Monoclinic Sb3AsSe6 from first principles

The starting structure is a calculated one from the Alexandria database (agm003578101).

We optimised the atoms and lattice with plane-wave HSE06+D3 in VASP, keeping the symmetry. For comparison we relaxed it with r2SCAN+D3(BJ) (our DFT code) and the machine-learned potential PET-OMat-S+D3(BJ).

Computing times, on virtual CPUs of a shared AMD EPYC server
Method | k-points | One run
HSE06+D3 (VASP) | 1×3×1 | not given
r2SCAN+D3(BJ) (our DFT code) | 2×6×2 | 89 s on 2 CPUs
r2SCAN+D4 (VASP) | 2×6×2 | not given
HISS (our DFT code) | 2×5×2 | 2 min on 6 CPUs
PET-OMat-S+D3(BJ) | n/a | under 1 s on 1 CPU
One run is the wall time to compute the 20-atom cell from scratch, at fixed geometry with those k-points, plus any analysis of its bands, orbitals and charges, which differs between methods. Semilocal runs correct the energies, forces and stresses of HSE06+D3 (VASP) and HISS (our DFT code) for a coarse k-mesh, and a single run's time leaves them out.

Spin-orbit coupling is left out of the properties listed below, though the crystal holds Sb. HSE06+D3 (VASP): In tests on layered crystals, this functional mostly had a layer's own lattice within 1%, but put the layers 2 to 3% too far apart. The HSE06+D3 k-mesh is coarse, which can put its gap about 0.1 eV off.

Property | HSE06+D3 | r2SCAN+D3(BJ) | PET-OMat-S+D3(BJ)
Band gap (eV) | 0.36 | 0.14 | n/a
Formation energy (eV/atom) | n/a | −0.205 | −0.193
Volume per atom (Å³) | 27.70 | 27.86 | 26.74
Highest TO phonon at Γ (cm⁻¹) | n/a | n/a | 239

In HSE06+D3 the gap is indirect.

At 0 K, rVV10 in our DFT code finds almost no stiffness against one strain.

The crystal is monoclinic (P21/m). Its primitive cell in extended XYZ format, in Å:
20
Lattice="11.8413 0 0.1021 0 3.8982 0 -3.6472 0 11.9689" pbc="T T T"
As 9.563 2.924 0.745
As -1.369 0.975 11.326
Se -2.778 2.924 10.534
Se 10.972 0.975 1.537
Se 1.927 2.924 3.263
Se 6.267 0.975 8.808
Se 4.359 2.924 0.682
Se 3.835 0.975 11.389
Se 2.865 2.924 7.286
Se 5.329 0.975 4.785
Se 8.073 2.924 2.626
Se 0.121 0.975 9.445
Se 8.427 2.924 6.171
Se -0.233 0.975 5.9
Sb -0.519 2.924 4.103
Sb 8.713 0.975 7.968
Sb 1.955 2.924 10.352
Sb 6.239 0.975 1.719
Sb 5.577 2.924 6.803
Sb 2.617 0.975 5.268

As has 3 Se at 2.40 to 2.53 Å.